CaPtIn5 (P4/mmm)

The starting structure is a calculated one from the Open Quantum Materials Database.

r2SCAN: meta-GGA DFT, gave the structure
PBEsol: plane-wave DFT, relaxed for itself
PET-OMat-S: machine-learned potential, relaxed for itself

Computing times, on virtual CPUs of a shared Intel Xeon server
Method | k-points | One run
r2SCAN | 9×9×6 | 1.7 min on 1 CPU
PBEsol | 9×9×6 | 54 s on 1 CPU
r2SCAN+SOC | 9×9×6 | 2.4 min on 2 CPUs
HSE06 | 7×7×5 | 67 s on 6 CPUs
PET-OMat-S | n/a | under 1 s on 1 CPU
One run is the wall time to compute the 7-atom cell from scratch, at fixed geometry with those k-points, plus any analysis of its bands, orbitals and charges, which differs between methods.

The resistivity is only the part that phonons cause in a perfect, ordered crystal, by the Boltzmann equation with harmonic phonons and no thermal expansion. In tests, half of 74 compounds measured 1.1 to 2 times r2SCAN's value, or 1.2 to 2.1 times PBEsol's, in part from their defects. A quarter measured more, carbides often several times as much, and a few about a third less than was computed. Spin-orbit coupling is left out, and can matter with Pt: in tests with Ta, W, Re, Ir and Pt, leaving it out put the resistivity 4 to 36% low. The mean over directions is the inverse of the mean conductivity, and is near a polycrystal's value.

The crystal is tetragonal (P4/mmm). Its primitive cell in POSCAR format:
CaPtIn5
1.0
4.7152 0 0
0 4.7152 0
0 0 7.4715
Ca In Pt
1 5 1
Direct
0 0 0
0.5 0.5 0
0 0.5 0.2976
0 0.5 0.7024
0.5 0 0.2976
0.5 0 0.7024
0 0 0.5

At 0 K, r2SCAN finds no imaginary vibration in a supercell of 126 atoms.

Property | Method and value
Formation energy (eV/atom) | r2SCAN gives −0.502, PBEsol gives −0.430, PET-OMat-S gives −0.405
Volume per atom (Å³) | r2SCAN gives 23.73, PBEsol gives 23.17, PET-OMat-S gives 24.47
Resistivity from phonons at 300 K (mean over directions), in μΩ cm | r2SCAN gives 14.5, PBEsol gives 14.0
Bulk modulus (GPa) | PBEsol gives 64, PET-OMat-S gives 55

It has no band gap in r2SCAN. It has none in HSE06 either.